Magnetic moments of SrNi2Bi2 (P21/m)

The starting structure is that of SrPd2Bi2 (P21/m), with Pd replaced by Ni.

Method
VASP relaxed the atoms and the lattice in PBE, with PBE PAW potentials (Ni_pv, Sr_sv, Bi), a 520 eV cutoff, Gaussian smearing of 0.1 eV and 6×6×3 k-points along the computed cell's own vectors. The spins are collinear and spin–orbit coupling is left out, so no moment has an orbital part. An atom's moment is the part within a sphere round it, so the atoms' moments needn't add up to the cell's.

Computing times, on virtual CPUs of a shared server
Method | k-points | Work | Runs | Total CPU time
PBE (VASP) | 6×6×3 | 1 cell of 10 atoms, relaxed | 6 | 3.7 h
A total includes any relaxation, mostly from another method's geometry, and further runs for band edges, spin states, other properties or references, whose cells and meshes can differ.

The PBE formation energy is against the pure elements, each relaxed by the same method, and has no fitted corrections. In a test on known compounds, such values lay typically 0.05 eV per atom from measured enthalpies, and over 0.18 in one case of ten. It doesn't show whether the crystal is stable against other compounds.

Results
Net spin moment of the 10-atom cell: PBE gives 0.00 μB
Formation energy: PBE gives −0.290 eV/atom
Volume: PBE gives 23.12 Å³ per atom

In PBE the state given has no atom with a moment of 0.1 μB or more, and no gap or one of under 0.1 eV. Its spins started with sizes of 1.5 μB on Ni. The crystal was first relaxed from a start with parallel spins, and two other patterns of signs were then tried at that geometry. Both ended with much the same moments as the first. An order that wasn't tried may lie lower. The relaxation kept the symmetry of the atoms and their starting spins. Any distortions of under 0.02 Å were then averaged out.

Structure
The crystal is monoclinic, P21/m (No. 11), with a = 4.775 Å, b = 4.658 Å, c = 10.401 Å, β = 91.9°. These and the sites are of the conventional cell, and the computed one has 10 atoms.

Element | Site | Position | Spin moment in PBE (μB)
Ni | 2e | 0.2446, 3/4, 0.3740 | 0.00
Ni | 2e | 0.3129, 1/4, 0.0006 | 0.00
Sr | 2e | 0.7396, 1/4, 0.2374 | 0.00
Bi | 2e | 0.2124, 3/4, 0.1206 | 0.00
Bi | 2e | 0.2495, 1/4, 0.5025 | 0.00